Computed properties of Pt6Ag3AuCu4 (P1)

Pt6Ag3AuCu4 was built from Pd3Ag2Cu2 (C2/m) by replacing Pd by Pt, then replacing 25% of the Ag by Au in an ordered pattern.

The geometry is from r2SCAN (500 eV cutoff). Single-point runs followed with the hybrid HSE06. Values from PBEsol follow a separate relaxation.

Computing times, on virtual CPUs of a shared AMD EPYC server
Method | k-points | One run
r2SCAN | 8×6×6 | 6.2 min on 6 CPUs
PBEsol | 8×6×6 | 6 min on 2 CPUs
HSE06 | 8×6×6 | 9.3 min on 16 CPUs
One run is the wall time to compute the 14-atom cell from scratch, at fixed geometry with those k-points, plus any analysis of its bands, orbitals and charges, which differs between methods.

HSE06 tends to make a metal's bands too wide and its moments too large, so a GGA is often nearer to measurement. The density of states is a broadened average over interpolated bands, and can be 20% or more from the value at the Fermi level itself.

The crystal is triclinic (P1). Its primitive cell in POSCAR format:
Pt6Ag3AuCu4
1.0
4.447 -1.9653 0.0229
-0.5895 3.931 5.9285
-0.5894 -3.9303 5.928
Cu Pt Au Ag
4 6 1 3
Direct
0.2682 0.2794 0.1454
0.2668 0.7795 0.6461
0.7339 0.7205 0.855
0.7308 0.2206 0.3537
0.9991 0.9996 0.0004
0.0009 0.5009 0.5001
0.8487 0.3612 0.937
0.8443 0.8615 0.4391
0.1554 0.6383 0.0613
0.1524 0.1382 0.5615
0.5755 0.5638 0.2766
0.5749 0.0647 0.7768
0.4251 0.4345 0.7242
0.4241 0.9372 0.2228

Method | Formation energy (eV/atom) | Volume per atom (Å³) | Density of states within 0.4 eV of E_F (states/eV per atom)
r2SCAN | −0.037 | 14.81 | 0.54
HSE06 | n/a | n/a | 0.35
PBEsol | −0.011 | 14.50 | 0.62

It has no band gap in r2SCAN, and the states at the Fermi level are mainly Pt d. It has none in HSE06 either.

At 0 K, the machine-learned potential PET-OMAD-S finds no imaginary vibration in a supercell of 28 atoms.